Magnetic moments of SmCr2Mn5C2 (Cmmm)

The starting structure is that of ScNb2Ru5B2 (Cmmm), with Sc replaced by Sm, Nb replaced by Cr, B replaced by C, and Ru replaced by Mn.

Method
VASP relaxed the atoms and the lattice in PBE, with PBE PAW potentials (C, Cr_pv, Mn_pv, Sm_3), a 520 eV cutoff, Gaussian smearing of 0.1 eV and 3×3×10 k-points along the computed cell's own vectors. The spins are collinear and spin–orbit coupling is left out, so no moment has an orbital part. An atom's moment is the part within a sphere round it, so the atoms' moments needn't add up to the cell's. In a test, such moments on V to Ni lay typically 0.2 to 0.4 μB from measured ordered moments. In a test, a search of spin orders like the one below ended with antiparallel spins for three in four known antiferromagnets, and with parallel ones for seven in eight ferromagnets.

Computing times, on virtual CPUs of a shared Intel Xeon server
Method | k-points | Work | Runs | Total CPU time
PBE (VASP) | 3×3×10 | 1 cell of 20 atoms, relaxed | 16 | 33 h
A total includes any relaxation, mostly from another method's geometry, and further runs for band edges, spin states, other properties or references, whose cells and meshes can differ.

The 4f electrons of Sm are frozen in the core, as in Sm³⁺, so no computed moment includes theirs. By Hund's rules the free ion has 0.71 μB, from spin and orbit together, and a crystal's field can lower that. The PBE formation energy is against the pure elements, each relaxed by the same method, and has no fitted corrections. In a test on known compounds, such values lay typically 0.05 eV per atom from measured enthalpies, and over 0.18 in one case of ten.

Results
Net spin moment of the 20-atom cell, without the 4f electrons of Sm: PBE gives 3.36 μB
Formation energy: PBE gives 0.090 eV/atom
Volume: PBE gives 11.35 Å³ per atom

In PBE the state given has antiparallel spins that don't cancel, and no gap or one of under 0.1 eV. Its spins started with sizes of 3 μB on Cr and 4 μB on Mn. The crystal was first relaxed from a start with parallel spins, and two other patterns of signs were then tried at that geometry. The first state is the one given. The nearest other had antiparallel spins that don't cancel, with a net moment of 3.71 μB for this cell, and lay within 1 meV per atom of Cr or Mn of it, above or below. So small a difference leaves the true order open. The relaxation kept the symmetry of the atoms and their starting spins. Any distortions of under 0.02 Å were then averaged out.

As the formation energy is positive, the crystal is unstable against its elements in this method.

Structure
The crystal is orthorhombic (Cmmm). Its 20-atom cell in JSON:
{"lattice_angstrom": [[6.6228, -6.1589, 0.0], [6.6228, 6.1589, 0.0], [0.0, 0.0, 2.7835]], "species": ["C", "C", "C", "C", "Cr", "Cr", "Cr", "Cr", "Mn", "Mn", "Mn", "Mn", "Mn", "Mn", "Mn", "Mn", "Mn", "Mn", "Sm", "Sm"], "fractional": [[0.3848, 0.3848, 0.0], [0.6152, 0.6152, 0.0], [0.8756, 0.1244, 0.0], [0.1244, 0.8756, 0.0], [0.5, 0.0, 0.0], [0.0, 0.5, 0.0], [0.6739, 0.3261, 0.0], [0.3261, 0.6739, 0.0], [0.5, 0.5, 0.5], [0.0, 0.0, 0.5], [0.4563, 0.2346, 0.5], [0.5437, 0.7654, 0.5], [0.9059, 0.2853, 0.5], [0.0941, 0.7147, 0.5], [0.7147, 0.0941, 0.5], [0.2853, 0.9059, 0.5], [0.7654, 0.5437, 0.5], [0.2346, 0.4563, 0.5], [0.1795, 0.1795, 0.0], [0.8205, 0.8205, 0.0]]}

Spin moments in μB, without the 4f electrons of Sm, in the same order of atoms:
PBE: −0.08 −0.08 −0.07 −0.07 −1.85 −1.85 −1.79 −1.79 0.72 0.07 1.34 1.34 1.29 1.29 1.29 1.29 1.34 1.34 −0.09 −0.09